Relaxed structures: KMo3S3

In KMo3S3, one Mo atom in 12 was replaced by Nb or W. All runs used one cell of 28 atoms, in which the atoms and the lattice relaxed.

KMo3S3 (P63/m), relaxed in PBEsol (VASP):
{"group": "P6_3/m", "cell": {"a": 8.741, "c": 4.4}, "sites": [["K", "2c", "1/3", "2/3", 0.25], ["Mo", "6h", 0.0318, 0.1885, 0.25], ["S", "6h", 0.0611, 0.3521, 0.75]]}

Nb substituting for Mo in KMo3S3 (P63/m), 1 in 12, spin-polarized, relaxed in PBEsol (VASP):
28
Lattice="8.7814 0.0328 0 -4.3623 7.5509 0 0 0 8.8008" pbc="T T T"
S -2.55 5.351 1.046
Mo 1.512 0.253 1.098
Mo 7.816 1.215 1.104
K 4.383 2.532 1.123
S 0.991 2.674 1.088
Mo 3.865 6.153 1.096
S 1.601 7.126 1.09
S 2.841 0.516 3.3
Mo 0.55 1.436 3.3
S 6.974 2.24 3.3
S 3.346 4.898 3.3
K 0.072 5.046 3.3
Nb -3.362 6.315 3.3
Mo 2.902 7.337 3.3
Mo 1.512 0.253 5.503
Mo 7.816 1.215 5.497
K 4.383 2.532 5.478
S 0.991 2.674 5.513
Mo 3.865 6.153 5.504
S 1.601 7.126 5.51
S -2.55 5.351 5.554
S 2.817 0.465 7.701
Mo 0.545 1.427 7.701
S 6.97 2.228 7.701
S 3.423 4.906 7.701
K 0.033 5.054 7.701
Mo -3.391 6.361 7.701
Mo 2.909 7.334 7.701

W substituting for Mo in KMo3S3 (P63/m), 1 in 12, relaxed in PBEsol (VASP):
28
Lattice="8.7495 0.0003 0 -4.3745 7.5682 0 0 0 8.8016" pbc="T T T"
Mo 1.509 0.246 1.097
Mo 7.785 1.188 1.102
K 4.375 2.518 1.096
S 1.002 2.667 1.097
S -2.57 5.366 1.12
Mo 3.824 6.141 1.097
S 1.563 7.11 1.097
S 2.822 0.456 3.301
Mo 0.546 1.432 3.301
S 6.941 2.207 3.301
S 3.372 4.89 3.301
K 0.01 5.042 3.301
W -3.421 6.392 3.301
Mo 2.86 7.329 3.301
Mo 1.509 0.246 5.504
Mo 7.785 1.188 5.499
K 4.375 2.518 5.505
S 1.002 2.667 5.504
S -2.57 5.366 5.481
Mo 3.824 6.141 5.504
S 1.563 7.11 5.504
S 2.816 0.457 7.701
Mo 0.546 1.425 7.701
S 6.944 2.205 7.701
S 3.373 4.897 7.701
K 0.008 5.047 7.701
Mo -3.411 6.38 7.701
Mo 2.868 7.327 7.701
